Relaxed structures: MgIn2Ga2

In MgIn2Ga2, one In atom in 12 was replaced by Hg or Tl. All runs used one cell of 30 atoms, in which the atoms and the lattice relaxed.

MgIn2Ga2 (P4/mbm), relaxed in r2SCAN:
{"group": "P4/mbm", "cell": {"a": 7.232, "c": 4.22}, "sites": [["Ga", "4g", 0.1256, 0.3744, 0], ["In", "4h", 0.1819, 0.6819, 0.5], ["Mg", "2a", 0, 0, 0]]}

MgIn2Ga2 (P4/mbm), relaxed in PBEsol:
{"group": "P4/mbm", "cell": {"a": 7.213, "c": 4.185}, "sites": [["Ga", "4g", 0.1268, 0.3732, 0], ["In", "4h", 0.1789, 0.6788, 0.5], ["Mg", "2a", 0, 0, 0]]}

MgIn2Ga2 (P4/mbm), relaxed in r2SCAN+D3(BJ)-ATM+SOC:
{"group": "P4/mbm", "cell": {"a": 7.189, "c": 4.19}, "sites": [["Ga", "4g", 0.1258, 0.3742, 0], ["In", "4h", 0.1817, 0.6817, 0.5], ["Mg", "2a", 0, 0, 0]]}

Hg substituting for In in MgIn2Ga2 (P4/mbm), 1 in 12, relaxed in r2SCAN:
{"group": "Amm2", "cell": {"a": 12.263, "b": 10.35, "c": 10.365}, "sites": [["Ga", "2b", 0.5, 0, 0.1241], ["Ga", "2b", 0.5, 0, 0.8764], ["Ga", "4c", 0.1627, 0, 0.8751], ["Ga", "4c", 0.1671, 0, 0.1234], ["Ga", "4e", 0.5, 0.124, 0.5008], ["Ga", "8f", 0.1667, 0.1236, 0.4996], ["Hg", "2a", 0, 0, 0.6823], ["In", "2a", 0, 0, 0.3206], ["In", "4c", 0.332, 0, 0.6816], ["In", "4c", 0.3337, 0, 0.3202], ["In", "4d", 0, 0.1819, 0.002], ["In", "8f", 0.3331, 0.18, 0.9987], ["Mg", "4e", 0.5, 0.2498, 0.75], ["Mg", "8f", 0.166, 0.249, 0.7493]]}

Hg substituting for In in MgIn2Ga2 (P4/mbm), 1 in 12, relaxed in PBEsol:
{"group": "Amm2", "cell": {"a": 12.262, "b": 10.306, "c": 10.301}, "sites": [["Ga", "2b", 0.5, 0, 0.1256], ["Ga", "2b", 0.5, 0, 0.8742], ["Ga", "4c", 0.1624, 0, 0.8719], ["Ga", "4c", 0.1683, 0, 0.125], ["Ga", "4e", 0.5, 0.1261, 0.5009], ["Ga", "8f", 0.1654, 0.1254, 0.5005], ["Hg", "2a", 0, 0, 0.6776], ["In", "2a", 0, 0, 0.323], ["In", "4c", 0.3322, 0, 0.6778], ["In", "4c", 0.3335, 0, 0.3244], ["In", "4d", 0, 0.1768, 0.002], ["In", "8f", 0.3325, 0.1769, 0.9985], ["Mg", "4e", 0.5, 0.2498, 0.2501], ["Mg", "8f", 0.1637, 0.2493, 0.7498]]}

Hg substituting for In in MgIn2Ga2 (P4/mbm), 1 in 12, relaxed in r2SCAN+D3(BJ)-ATM+SOC:
{"group": "Amm2", "cell": {"a": 12.16, "b": 10.296, "c": 10.305}, "sites": [["Ga", "2b", 0.5, 0, 0.1245], ["Ga", "2b", 0.5, 0, 0.8767], ["Ga", "4c", 0.1621, 0, 0.874], ["Ga", "4c", 0.1683, 0, 0.1229], ["Ga", "4e", 0.5, 0.1241, 0.5013], ["Ga", "8f", 0.1657, 0.1235, 0.5], ["Hg", "2a", 0, 0, 0.6818], ["In", "2a", 0, 0, 0.3194], ["In", "4c", 0.332, 0, 0.6814], ["In", "4c", 0.3336, 0, 0.3209], ["In", "4d", 0, 0.1808, 0.0027], ["In", "8f", 0.3328, 0.1801, 0.9983], ["Mg", "4e", 0.5, 0.25, 0.7503], ["Mg", "8f", 0.1649, 0.2492, 0.7494]]}

Tl substituting for In in MgIn2Ga2 (P4/mbm), 1 in 12, relaxed in r2SCAN:
{"group": "Amm2", "cell": {"a": 12.716, "b": 10.209, "c": 10.274}, "sites": [["Ga", "2b", 0.5, 0, 0.1177], ["Ga", "2b", 0.5, 0, 0.867], ["Ga", "4c", 0.1575, 0, 0.1329], ["Ga", "4c", 0.1761, 0, 0.885], ["Ga", "4e", 0.5, 0.1249, 0.4905], ["Ga", "8f", 0.1709, 0.1269, 0.4992], ["In", "2a", 0, 0, 0.3322], ["In", "4c", 0.3332, 0, 0.6781], ["In", "4c", 0.3335, 0, 0.3112], ["In", "4d", 0, 0.1852, 0.0015], ["In", "8f", 0.3359, 0.1816, 0.001], ["Mg", "4e", 0.5, 0.2491, 0.7426], ["Mg", "8f", 0.1706, 0.2474, 0.7512], ["Tl", "2a", 0, 0, 0.6937]]}

Tl substituting for In in MgIn2Ga2 (P4/mbm), 1 in 12, relaxed in PBEsol:
{"group": "Amm2", "cell": {"a": 12.576, "b": 10.186, "c": 10.262}, "sites": [["Ga", "2b", 0.5, 0, 0.1247], ["Ga", "2b", 0.5, 0, 0.8713], ["Ga", "4c", 0.1631, 0, 0.1313], ["Ga", "4c", 0.1714, 0, 0.8802], ["Ga", "4e", 0.5, 0.1266, 0.4974], ["Ga", "8f", 0.1703, 0.128, 0.4969], ["In", "2a", 0, 0, 0.3271], ["In", "4c", 0.3329, 0, 0.6779], ["In", "4c", 0.3344, 0, 0.3189], ["In", "4d", 0, 0.1803, 0.9993], ["In", "8f", 0.3352, 0.1777, 0.0014], ["Mg", "4e", 0.5, 0.2494, 0.7481], ["Mg", "8f", 0.1688, 0.2476, 0.7489], ["Tl", "2a", 0, 0, 0.6821]]}

Tl substituting for In in MgIn2Ga2 (P4/mbm), 1 in 12, relaxed in r2SCAN+D3(BJ)-ATM+SOC:
{"group": "Amm2", "cell": {"a": 12.615, "b": 10.152, "c": 10.214}, "sites": [["Ga", "2b", 0.5, 0, 0.1194], ["Ga", "2b", 0.5, 0, 0.8684], ["Ga", "4c", 0.159, 0, 0.1319], ["Ga", "4c", 0.1749, 0, 0.8832], ["Ga", "4e", 0.5, 0.1252, 0.4922], ["Ga", "8f", 0.1703, 0.1269, 0.4988], ["In", "2a", 0, 0, 0.3306], ["In", "4c", 0.3333, 0, 0.6782], ["In", "4c", 0.3335, 0, 0.3125], ["In", "4d", 0, 0.1843, 0.0018], ["In", "8f", 0.3355, 0.1813, 0.0009], ["Mg", "4e", 0.5, 0.2492, 0.744], ["Mg", "8f", 0.1691, 0.2474, 0.7506], ["Tl", "2a", 0, 0, 0.6927]]}
